Relaxed structures: Sc6AsSe5

In Sc6AsSe5, a fraction x of the As atoms was replaced by Sb. Every composition used one cell of 24 atoms with 2 of these sites, and the atoms and the lattice relaxed.

Sc6AsSe5 (C2/m), relaxed in r2SCAN (VASP):
{"group": "C2/m", "cell": {"a": 6.706, "b": 11.627, "c": 6.71, "beta": 109.42}, "sites": [["As", "2a", 0, 0, 0], ["Sc", "4i", 0.24, 0, 0.7594], ["Sc", "8j", 0.2405, 0.1602, 0.2409], ["Se", "2d", 0, 0.5, 0.5], ["Se", "4g", 0, 0.3335, 0], ["Se", "4h", 0, 0.1698, 0.5]]}

Sc6AsSe5 (C2/m), relaxed in PBEsol (VASP):
{"group": "C2/m", "cell": {"a": 6.624, "b": 11.483, "c": 6.618, "beta": 109.42}, "sites": [["As", "2a", 0, 0, 0], ["Sc", "4i", 0.2426, 0, 0.7561], ["Sc", "8j", 0.2429, 0.1619, 0.2428], ["Se", "2d", 0, 0.5, 0.5], ["Se", "4g", 0, 0.3336, 0], ["Se", "4h", 0, 0.1696, 0.5]]}

Sc12SbAsSe10 (C2/m), relaxed in PBEsol (VASP):
{"group": "C2/m", "cell": {"a": 12.754, "b": 11.536, "c": 6.669, "beta": 100.13}, "sites": [["As", "2d", 0, 0.5, 0.5], ["Sb", "2a", 0, 0, 0], ["Sc", "4i", 0.1219, 0.5, 0.8635], ["Sc", "4i", 0.1302, 0, 0.3908], ["Sc", "8j", 0.123, 0.3389, 0.3796], ["Sc", "8j", 0.1292, 0.1731, 0.8697], ["Se", "4g", 0, 0.3339, 0], ["Se", "4h", 0, 0.1678, 0.5], ["Se", "4i", 0.2472, 0.5, 0.2385], ["Se", "8j", 0.2466, 0.166, 0.2528]]}

Sc6SbSe5 (C2/m), relaxed in r2SCAN (VASP):
{"group": "C2/m", "cell": {"a": 6.793, "b": 11.756, "c": 6.788, "beta": 109.45}, "sites": [["Sb", "2a", 0, 0, 0], ["Sc", "4i", 0.2421, 0.5, 0.2581], ["Sc", "8j", 0.2412, 0.3297, 0.7388], ["Se", "2d", 0, 0.5, 0.5], ["Se", "4g", 0, 0.3325, 0], ["Se", "4h", 0, 0.1636, 0.5]]}

Sc6SbSe5 (C2/m), relaxed in PBEsol (VASP):
{"group": "C2/m", "cell": {"a": 6.708, "b": 11.6, "c": 6.705, "beta": 109.45}, "sites": [["Sb", "2a", 0, 0, 0], ["Sc", "4i", 0.2395, 0.5, 0.2569], ["Sc", "8j", 0.2396, 0.3287, 0.7369], ["Se", "2d", 0, 0.5, 0.5], ["Se", "4g", 0, 0.3317, 0], ["Se", "4h", 0, 0.1618, 0.5]]}
